Relaxed structures: Rb2ThAg2Se4

The amount of Sb in Rb2ThAg2Se4 was varied, by putting it in place of one Se atom (4-fold site) in cells of 27, 18 and 9 atoms. In each cell the atoms and the lattice relaxed.

Rb2ThAg2Se4 (C2/m), relaxed in PBEsol:
{"group": "C2/m", "cell": {"a": 15.402, "b": 4.28, "c": 8.109, "beta": 109.18}, "sites": [["Ag", "4i", 0.1807, 0.5, 0.9869], ["Rb", "4i", 0.1364, 0, 0.5722], ["Se", "4i", 0.0126, 0.5, 0.7623], ["Se", "4i", 0.1956, 0, 0.1918], ["Th", "2a", 0, 0, 0]]}

Sb substituting for Se (4-fold site) in Rb2ThAg2Se4 (C2/m), 8.33% Sb, spin-polarized, relaxed in r2SCAN:
27
Lattice="2.774 -4.3151 -7.8162 -5.1863 2.1577 -7.8215 7.9623 6.4753 0.0045" pbc="T T T"
Se 4.646 2.153 -13.84
Rb 2.173 -0.001 -12.306
Rb 2.301 4.257 -12.225
Rb 6.169 4.297 -11.161
Se 3.641 2.157 -9.658
Se 3.656 6.477 -9.659
Se 0.255 -0.025 -9.326
Se 8.218 2.186 -9.291
Se 0.136 4.313 -9.345
Ag -2.212 -0.046 -7.958
Ag 5.741 2.22 -7.939
Ag -2.24 4.306 -7.889
Th 2.66 4.32 -7.889
Th 2.767 0.001 -7.83
Ag -0.195 2.14 -7.75
Th 2.779 8.627 -7.824
Ag 7.766 0.014 -7.737
Ag 7.699 4.322 -7.654
Se 5.341 0.056 -6.365
Se -2.616 2.098 -6.356
Sb 5.339 4.33 -6.156
Se 1.949 -2.156 -6.013
Se 1.869 2.162 -6.03
Rb -0.47 0.07 -4.385
Rb 3.383 -0.006 -3.389
Rb 3.275 4.336 -3.26
Se 0.895 2.156 -1.813

Sb substituting for Se (4-fold site) in Rb2ThAg2Se4 (C2/m), 8.33% Sb, spin-polarized, relaxed in PBEsol:
27
Lattice="2.6855 -4.25 -7.732 -5.1105 2.1275 -7.7703 7.7899 6.37 0.0376" pbc="T T T"
Se 4.489 2.118 -13.671
Rb 2.088 -0.001 -12.188
Rb 2.196 4.193 -12.106
Rb 5.979 4.227 -11.023
Se 3.522 2.118 -9.577
Se 3.537 6.384 -9.586
Se 0.074 4.245 -9.254
Se 0.185 -0.022 -9.232
Se 7.981 2.144 -9.176
Ag -2.243 -0.042 -7.888
Ag 5.544 2.175 -7.837
Ag -2.27 4.243 -7.83
Th 2.588 4.257 -7.804
Th 2.675 0.002 -7.745
Ag -0.182 2.113 -7.672
Th 2.681 8.491 -7.74
Ag 7.61 0.004 -7.63
Ag 7.554 4.241 -7.555
Se 5.22 0.043 -6.281
Se -2.569 2.074 -6.307
Sb 5.206 4.254 -6.074
Se 1.878 -2.125 -5.928
Se 1.813 2.133 -5.944
Rb -0.48 0.063 -4.36
Rb 3.291 -0.006 -3.334
Rb 3.194 4.265 -3.217
Se 0.86 2.123 -1.817

Sb substituting for Se (4-fold site) in Rb2ThAg2Se4 (C2/m), 12.5% Sb, spin-polarized, relaxed in r2SCAN:
18
Lattice="-7.9709 2.1347 -0.0254 0.0191 8.6084 -0.0005 2.7693 4.3105 -7.8696" pbc="T T T"
Ag -0.189 10.75 -7.822
Ag -0.266 6.47 -7.75
Se -2.607 10.764 -6.465
Sb -2.614 6.474 -6.212
Se 1.893 6.451 -6.095
Se 1.882 10.753 -6.096
Rb -0.482 4.229 -4.443
Rb -0.465 8.689 -4.442
Rb -4.554 10.755 -3.425
Rb -4.655 6.437 -3.295
Se -7.07 4.284 -1.879
Se -7.075 8.577 -1.888
Se -2.521 4.283 -1.522
Se -2.583 8.615 -1.527
Ag -5.009 4.246 -0.093
Th -0.068 8.597 -0.083
Ag -5.041 8.673 -0.09
Th -0.006 4.295 -0.038

Sb substituting for Se (4-fold site) in Rb2ThAg2Se4 (C2/m), 12.5% Sb, spin-polarized, relaxed in PBEsol:
18
Lattice="-7.799 2.0993 -0.052 0.0212 8.4748 0.0009 2.6842 4.2432 -7.7886" pbc="T T T"
Ag -0.237 6.368 -7.676
Ag -0.167 10.583 -7.737
Se -2.551 10.593 -6.406
Sb -2.574 6.376 -6.16
Se 1.837 6.347 -6.005
Se 1.832 10.588 -6.008
Rb -0.489 4.167 -4.41
Rb -0.47 8.55 -4.408
Rb -4.473 10.587 -3.398
Rb -4.562 6.334 -3.276
Se -6.928 4.215 -1.91
Se -6.93 8.441 -1.916
Se -2.489 4.215 -1.513
Se -2.557 8.48 -1.521
Ag -4.933 4.186 -0.14
Ag -4.965 8.53 -0.124
Th -0.065 8.463 -0.078
Th 0.004 4.227 -0.03

Sb substituting for Se (4-fold site) in Rb2ThAg2Se4 (C2/m), 25% Sb, relaxed in r2SCAN:
9
Lattice="0 -4.2205 0 -8.1561 2.1102 -0.0692 2.7781 0 -7.9973" pbc="T T T"
Ag -0.339 -2.11 -7.892
Sb -2.75 -2.11 -6.42
Se 1.849 -2.11 -6.248
Rb -0.438 0 -4.472
Rb -4.756 -2.11 -3.401
Se -7.228 0 -1.959
Se -2.628 0 -1.589
Ag -5.093 0 -0.174
Th -0.129 0 -0.111

Sb substituting for Se (4-fold site) in Rb2ThAg2Se4 (C2/m), 25% Sb, relaxed in PBEsol:
9
Lattice="0 -4.156 0 -7.9576 2.078 -0.0945 2.6852 0 -7.929" pbc="T T T"
Ag -0.302 -2.078 -7.826
Sb -2.698 -2.078 -6.372
Se 1.796 -2.078 -6.166
Rb -0.446 0 -4.444
Rb -4.648 -2.078 -3.388
Se -7.062 0 -1.991
Se -2.598 0 -1.579
Ag -5.012 0 -0.225
Th -0.118 0 -0.102
